Relaxed structures: C6H11NO5

Hydrostatic pressure was applied to C6H11NO5. The atoms and the lattice relaxed at each pressure.

C6H11NO5 (P1), relaxed in HSE06+D3 (VASP):
23
Lattice="5.3602 -0.02 0.0101 -1.3003 5.6263 0.03 -1.6482 -1.8262 6.0456" pbc="T T T"
O 0.125 2.159 0.245
H 2.721 2.725 0.187
H 4.3 1.244 1.029
C 0.756 2.925 1.033
C 2.254 2.642 1.17
H 1.669 0.583 1.506
O 3.698 0.676 1.561
O 0.251 3.846 1.7
C 2.448 1.274 1.822
H -1.425 3.647 1.932
H 2.565 4.554 1.984
N 2.9 3.582 2.119
C 2.287 1.576 3.324
C 2.617 3.064 3.498
H 0.743 0.442 3.83
O 0.968 1.394 3.766
H 1.715 3.571 3.842
H 2.989 0.951 3.886
H -0.694 2.838 4.088
C -1.595 3.345 4.433
O -0.012 -0.907 4.528
H -0.629 -0.489 5.178
H -1.865 2.918 5.403

C6H11NO5 (P1), relaxed in rVV10 (our DFT code):
23
Lattice="5.4368 -0.0159 -0.0041 -1.3144 5.6726 0.0373 -1.6892 -1.8392 6.0134" pbc="T T T"
H 2.732 2.742 0.144
O 0.101 2.199 0.22
H 4.336 1.269 0.993
C 0.754 2.962 1.017
C 2.267 2.661 1.135
H 1.69 0.579 1.484
O 3.743 0.686 1.54
O 0.26 3.895 1.702
C 2.466 1.287 1.799
H -1.458 3.676 1.909
H 2.591 4.597 1.957
N 2.936 3.616 2.09
C 2.311 1.593 3.316
C 2.661 3.09 3.495
H 0.742 0.461 3.803
O 0.966 1.426 3.759
H 1.763 3.612 3.849
H 3.003 0.952 3.887
H -0.699 2.85 4.066
C -1.602 3.358 4.43
O 0.01 -0.919 4.513
H -0.644 -0.496 5.143
H -1.859 2.936 5.414

C6H11NO5 (P1), relaxed in vdW-DF3-opt1 (Quantum ESPRESSO):
23
Lattice="5.3995 -0.0373 0.0165 -1.328 5.5859 0.0174 -1.6469 -1.8177 5.9458" pbc="T T T"
H 2.724 2.708 0.108
O 0.104 2.15 0.216
H 4.35 1.252 0.979
C 0.761 2.906 1.017
C 2.267 2.619 1.114
H 1.683 0.533 1.427
O 3.738 0.658 1.528
O 0.262 3.819 1.717
C 2.462 1.242 1.762
H -1.406 3.623 1.885
H 2.603 4.559 1.929
N 2.931 3.556 2.071
C 2.27 1.542 3.27
C 2.631 3.031 3.458
O 0.922 1.384 3.671
H 0.699 0.403 3.75
H 1.726 3.563 3.811
H 2.954 0.891 3.858
H -0.705 2.756 4.024
C -1.605 3.293 4.383
O 0.049 -0.914 4.496
H -0.62 -0.473 5.128
H -1.885 2.867 5.369

C6H11NO5 (P1), relaxed in LDA (CP2K):
23
Lattice="5.3429 -0.0342 0.0243 -1.3115 5.4681 0.0841 -1.6212 -1.706 5.8505" pbc="T T T"
H 2.673 2.653 0.117
O 0.1 2.07 0.263
H 4.334 1.246 1.005
C 0.752 2.848 1.042
C 2.24 2.584 1.132
H 1.675 0.509 1.468
O 3.711 0.662 1.559
O 0.236 3.761 1.716
C 2.443 1.228 1.789
H -1.371 3.58 1.858
H 2.591 4.542 1.909
N 2.905 3.523 2.056
C 2.251 1.547 3.276
C 2.622 3.023 3.436
O 0.915 1.408 3.674
H 0.659 0.433 3.766
H 1.722 3.549 3.789
H 2.932 0.906 3.867
H -0.658 2.781 3.968
C -1.567 3.284 4.343
O 0.025 -0.815 4.447
H -0.64 -0.402 5.103
H -1.821 2.809 5.307

C6H11NO5 (P1), at 1 GPa, relaxed in HSE06+D3 (VASP):
23
Lattice="5.3256 -0.0018 0.0182 -1.2728 5.5756 0.0225 -1.6349 -1.8209 5.9078" pbc="T T T"
H 2.718 2.743 0.133
O 0.119 2.181 0.21
H 4.303 1.253 0.973
C 0.764 2.932 1.001
C 2.258 2.645 1.117
H 1.668 0.584 1.423
O 3.695 0.672 1.487
C 2.447 1.269 1.749
O 0.269 3.845 1.684
H -1.387 3.617 1.894
H 2.576 4.544 1.945
N 2.902 3.568 2.077
C 2.275 1.553 3.251
C 2.606 3.037 3.446
H 0.732 0.411 3.722
O 0.951 1.366 3.67
H 2.968 0.922 3.816
H 1.705 3.544 3.791
H -0.684 2.746 4.048
O 0.018 -0.922 4.442
C -1.573 3.286 4.374
H -0.611 -0.474 5.062
H -1.863 2.894 5.352

C6H11NO5 (P1), at 1 GPa, relaxed in rVV10 (our DFT code):
23
Lattice="5.3947 -0.0016 0.008 -1.2891 5.6191 0.0058 -1.6674 -1.856 5.8938" pbc="T T T"
H 2.73 2.756 0.088
O 0.091 2.226 0.178
H 4.335 1.267 0.934
C 0.761 2.966 0.983
C 2.269 2.656 1.08
H 1.681 0.573 1.39
O 3.731 0.666 1.449
C 2.46 1.27 1.717
O 0.28 3.887 1.69
H -1.414 3.638 1.87
H 2.599 4.573 1.923
N 2.935 3.589 2.051
C 2.296 1.551 3.235
C 2.646 3.042 3.442
H 0.731 0.408 3.691
O 0.945 1.377 3.654
H 2.978 0.9 3.805
H 1.75 3.563 3.801
H -0.685 2.741 4.02
O 0.046 -0.949 4.442
C -1.575 3.28 4.366
H -0.621 -0.494 5.036
H -1.851 2.894 5.359

C6H11NO5 (P1), at 1 GPa, relaxed in r2SCAN+D3(BJ) (our DFT code):
23
Lattice="5.3473 -0.0155 0.0189 -1.2922 5.5705 -0.038 -1.636 -1.8778 5.873" pbc="T T T"
H 2.721 2.732 0.081
O 0.102 2.219 0.168
H 4.306 1.251 0.925
C 0.766 2.936 0.975
C 2.263 2.624 1.064
H 1.674 0.555 1.334
O 3.708 0.651 1.427
C 2.448 1.237 1.678
O 0.295 3.836 1.693
H -1.388 3.59 1.868
H 2.59 4.506 1.92
N 2.92 3.532 2.043
C 2.259 1.499 3.186
C 2.608 2.979 3.411
H 0.72 0.362 3.63
O 0.92 1.32 3.575
H 2.933 0.849 3.754
H 1.713 3.495 3.758
H -0.707 2.665 4.003
C -1.583 3.222 4.332
O 0.059 -0.98 4.433
H -0.592 -0.513 5.017
H -1.874 2.85 5.318

C6H11NO5 (P1), at 1 GPa, relaxed in vdW-DF3-opt1 (Quantum ESPRESSO):
23
Lattice="5.3626 -0.0265 0.031 -1.3074 5.5346 -0.0077 -1.6233 -1.8263 5.8246" pbc="T T T"
H 2.727 2.727 0.058
O 0.1 2.18 0.177
H 4.354 1.256 0.928
C 0.773 2.914 0.986
C 2.275 2.618 1.063
H 1.679 0.531 1.334
O 3.732 0.642 1.444
C 2.461 1.229 1.683
O 0.286 3.815 1.708
H -1.363 3.59 1.853
H 2.615 4.538 1.901
N 2.934 3.531 2.039
C 2.253 1.502 3.192
C 2.616 2.985 3.411
H 0.686 0.352 3.636
O 0.897 1.337 3.561
H 2.925 0.838 3.78
H 1.712 3.516 3.766
H -0.699 2.648 3.988
C -1.585 3.219 4.325
O 0.087 -0.944 4.425
H -0.593 -0.469 5.022
H -1.888 2.832 5.32

C6H11NO5 (P1), at 1 GPa, relaxed in LDA (CP2K):
23
Lattice="5.3146 -0.0262 0.0292 -1.2959 5.4348 0.0726 -1.6103 -1.7087 5.737" pbc="T T T"
H 2.669 2.671 0.069
O 0.094 2.095 0.223
H 4.332 1.252 0.956
C 0.757 2.855 1.011
C 2.242 2.587 1.086
H 1.673 0.509 1.39
O 3.707 0.658 1.497
C 2.44 1.222 1.724
O 0.25 3.759 1.702
H -1.343 3.561 1.832
H 2.596 4.532 1.876
N 2.903 3.51 2.023
C 2.234 1.524 3.21
C 2.606 2.995 3.392
O 0.892 1.379 3.581
H 0.648 0.398 3.668
H 1.708 3.522 3.747
H 2.903 0.875 3.806
H -0.658 2.698 3.932
C -1.555 3.232 4.292
O 0.057 -0.838 4.373
H -0.623 -0.395 4.996
H -1.826 2.793 5.266

C6H11NO5 (P1), at 2 GPa, relaxed in HSE06+D3 (VASP):
23
Lattice="5.2903 0.0119 0.0362 -1.2499 5.5284 -0.0034 -1.609 -1.8332 5.8094" pbc="T T T"
H 2.723 2.756 0.094
O 0.118 2.204 0.179
H 4.308 1.254 0.934
C 0.777 2.937 0.977
C 2.268 2.642 1.077
H 1.668 0.581 1.349
O 3.692 0.658 1.419
C 2.448 1.257 1.686
O 0.292 3.841 1.678
H -1.344 3.584 1.864
H 2.589 4.525 1.922
N 2.907 3.546 2.053
C 2.264 1.519 3.189
C 2.596 2.999 3.408
H 0.726 0.367 3.631
O 0.934 1.325 3.583
H 2.948 0.879 3.754
H 1.695 3.504 3.755
H -0.675 2.65 4.014
C -1.551 3.219 4.322
O 0.052 -0.95 4.385
H -0.583 -0.473 4.979
H -1.86 2.86 5.306

C6H11NO5 (P1), at 2 GPa, relaxed in rVV10 (our DFT code):
23
Lattice="5.3524 0.0128 0.0335 -1.2635 5.5661 -0.0316 -1.6308 -1.8767 5.798" pbc="T T T"
O 0.096 2.256 0.145
H 2.744 2.775 0.051
H 4.348 1.268 0.899
C 2.285 2.654 1.04
C 0.782 2.973 0.959
H 1.684 0.57 1.303
O 3.73 0.646 1.372
C 2.466 1.254 1.646
O 0.312 3.883 1.687
H -1.36 3.6 1.844
H 2.617 4.547 1.911
N 2.944 3.56 2.034
C 2.284 1.505 3.166
C 2.632 2.991 3.408
H 0.726 0.348 3.587
O 0.925 1.32 3.551
H 2.955 0.843 3.736
H 1.732 3.508 3.764
H -0.678 2.623 4
C -1.555 3.2 4.316
O 0.085 -0.987 4.388
H -0.585 -0.496 4.952
H -1.858 2.858 5.316

C6H11NO5 (P1), at 2 GPa, relaxed in r2SCAN+D3(BJ) (our DFT code):
23
Lattice="5.3071 -0.0019 0.0512 -1.2678 5.514 -0.0675 -1.5925 -1.8868 5.7681" pbc="T T T"
H 2.74 2.75 0.049
O 0.111 2.246 0.143
H 4.324 1.252 0.902
C 2.283 2.622 1.03
C 0.79 2.943 0.956
H 1.68 0.555 1.257
O 3.709 0.629 1.354
C 2.457 1.223 1.615
O 0.33 3.835 1.69
H -1.333 3.554 1.839
H 2.611 4.483 1.912
N 2.933 3.505 2.03
C 2.251 1.458 3.124
C 2.599 2.932 3.381
H 0.717 0.31 3.529
O 0.904 1.271 3.478
H 2.912 0.795 3.693
H 1.702 3.445 3.726
H -0.697 2.554 3.979
C -1.559 3.147 4.28
O 0.099 -1.011 4.372
H -0.55 -0.509 4.932
H -1.876 2.816 5.271

C6H11NO5 (P1), at 2 GPa, relaxed in vdW-DF3-opt1 (Quantum ESPRESSO):
23
Lattice="5.3249 -0.0196 0.0587 -1.2907 5.4859 -0.0389 -1.5834 -1.8387 5.7261" pbc="T T T"
H 2.74 2.74 0.026
O 0.105 2.205 0.147
H 4.364 1.252 0.903
C 2.29 2.612 1.028
C 0.792 2.918 0.964
H 1.679 0.528 1.258
O 3.727 0.616 1.372
C 2.464 1.211 1.621
O 0.315 3.81 1.704
H -1.316 3.561 1.826
H 2.628 4.512 1.889
N 2.941 3.504 2.024
C 2.241 1.46 3.13
C 2.604 2.937 3.381
H 0.679 0.301 3.54
O 0.878 1.289 3.464
H 2.898 0.784 3.72
H 1.699 3.466 3.737
H -0.692 2.544 3.959
C -1.564 3.149 4.272
O 0.129 -0.976 4.366
H -0.554 -0.468 4.935
H -1.888 2.802 5.275

C6H11NO5 (P1), at 2 GPa, relaxed in LDA (CP2K):
23
Lattice="5.2834 -0.0341 0.0397 -1.2964 5.4004 0.0523 -1.5864 -1.7136 5.6552" pbc="T T T"
O 0.095 2.104 0.186
H 4.331 1.24 0.926
C 0.766 2.848 0.983
C 2.247 2.573 1.051
H 1.677 0.493 1.321
O 3.708 0.647 1.473
C 2.436 1.202 1.675
O 0.267 3.745 1.687
H -1.315 3.542 1.816
H 2.595 4.507 1.855
N 2.898 3.483 2.002
C 2.196 1.492 3.156
C 2.579 2.957 3.36
O 0.842 1.35 3.477
H 0.611 0.367 3.571
H 1.684 3.492 3.714
H 2.839 0.831 3.766
H -0.67 2.611 3.906
O 0.103 -0.866 4.327
C -1.552 3.178 4.252
H -0.587 -0.396 4.919
H -1.843 2.771 5.234
H 1.09 0.955 5.692

C6H11NO5 (P1), at 4 GPa, relaxed in HSE06+D3 (VASP):
23
Lattice="5.2252 0.0371 0.0743 -1.2078 5.4472 -0.0591 -1.5556 -1.8657 5.6536" pbc="T T T"
H 2.734 2.779 0.034
O 0.116 2.243 0.139
H 4.315 1.247 0.878
C 0.801 2.946 0.942
C 2.284 2.635 1.014
H 1.655 0.582 1.23
O 3.672 0.616 1.276
C 2.449 1.232 1.578
O 0.337 3.837 1.67
H -1.269 3.528 1.811
H 2.605 4.485 1.893
N 2.916 3.504 2.018
C 2.257 1.453 3.084
C 2.582 2.924 3.35
O 0.92 1.242 3.441
H 0.733 0.28 3.488
H 2.93 0.798 3.643
H 1.679 3.422 3.7
H -0.648 2.492 3.955
C -1.505 3.102 4.231
O 0.105 -1 4.294
H -0.535 -0.48 4.847
H -1.839 2.8 5.223

C6H11NO5 (P1), at 4 GPa, relaxed in rVV10 (our DFT code):
23
Lattice="5.2738 0.0538 0.0928 -1.2016 5.4772 -0.0963 -1.5555 -1.9167 5.6466" pbc="T T T"
O 0.11 2.306 0.117
H 4.379 1.267 0.873
C 0.826 2.992 0.931
C 2.321 2.655 0.988
H 1.688 0.58 1.187
O 3.725 0.605 1.229
C 2.484 1.234 1.544
O 0.38 3.893 1.682
H -1.258 3.532 1.795
H 2.649 4.509 1.903
N 2.966 3.52 2.017
C 2.291 1.437 3.067
H 0.749 0.251 3.434
O 0.925 1.228 3.41
C 2.622 2.915 3.362
H 2.953 0.761 3.63
H 1.714 3.42 3.715
H -0.644 2.446 3.963
C -1.501 3.074 4.228
O 0.136 -1.044 4.291
H -0.523 -0.501 4.823
H -1.842 2.806 5.236
H 1.222 0.892 5.651

C6H11NO5 (P1), at 4 GPa, relaxed in r2SCAN+D3(BJ) (our DFT code):
23
Lattice="5.2308 0.04 0.1065 -1.2055 5.4264 -0.1174 -1.5226 -1.9129 5.6134" pbc="T T T"
O 0.12 2.289 0.125
H 4.348 1.248 0.879
C 0.83 2.962 0.932
C 2.315 2.624 0.982
H 1.678 0.569 1.156
O 3.699 0.589 1.217
C 2.472 1.207 1.522
O 0.393 3.849 1.683
H -1.236 3.492 1.787
H 2.638 4.45 1.901
N 2.953 3.471 2.01
C 2.262 1.401 3.035
C 2.594 2.867 3.337
H 0.74 0.229 3.39
O 0.909 1.194 3.354
H 2.916 0.725 3.595
H 1.69 3.369 3.679
H -0.656 2.402 3.941
C -1.501 3.036 4.194
O 0.141 -1.051 4.273
H -0.498 -0.505 4.804
H -1.851 2.771 5.193
H 1.245 0.868 5.619

C6H11NO5 (P1), at 4 GPa, relaxed in vdW-DF3-opt1 (Quantum ESPRESSO):
23
Lattice="5.2526 -0.0087 0.1133 -1.2617 5.4088 -0.0861 -1.5042 -1.8546 5.5773" pbc="T T T"
O 0.12 2.237 0.112
H 4.381 1.236 0.888
C 0.829 2.923 0.932
C 2.318 2.6 0.985
H 1.678 0.524 1.16
O 3.718 0.571 1.275
C 2.472 1.183 1.541
O 0.371 3.807 1.689
H -1.23 3.514 1.787
H 2.646 4.468 1.877
N 2.953 3.458 2.011
C 2.219 1.399 3.047
O 0.842 1.222 3.316
C 2.579 2.865 3.343
H 0.662 0.23 3.391
H 2.847 0.703 3.644
H 1.672 3.393 3.695
H -0.681 2.39 3.921
C -1.527 3.045 4.192
O 0.201 -1.023 4.272
H -0.475 -0.468 4.809
H -1.883 2.765 5.203
H 1.271 0.897 5.567

C6H11NO5 (P1), at 4 GPa, relaxed in LDA (CP2K):
23
Lattice="5.2206 -0.0254 0.0802 -1.2719 5.3442 -0.0106 -1.5243 -1.7563 5.5111" pbc="T T T"
O 0.097 2.146 0.135
H 4.334 1.227 0.878
C 0.792 2.856 0.943
C 2.265 2.562 0.993
H 1.66 0.49 1.207
O 3.686 0.595 1.346
C 2.433 1.173 1.576
O 0.313 3.739 1.676
H -1.244 3.501 1.772
H 2.607 4.462 1.823
N 2.904 3.439 1.974
C 2.176 1.425 3.057
O 0.813 1.272 3.326
C 2.555 2.882 3.308
H 0.608 0.283 3.419
H 2.799 0.746 3.667
H 1.66 3.414 3.665
H -0.658 2.457 3.852
O 0.172 -0.926 4.229
C -1.516 3.076 4.163
H -0.521 -0.409 4.78
H -1.834 2.737 5.161
H 1.17 0.928 5.495
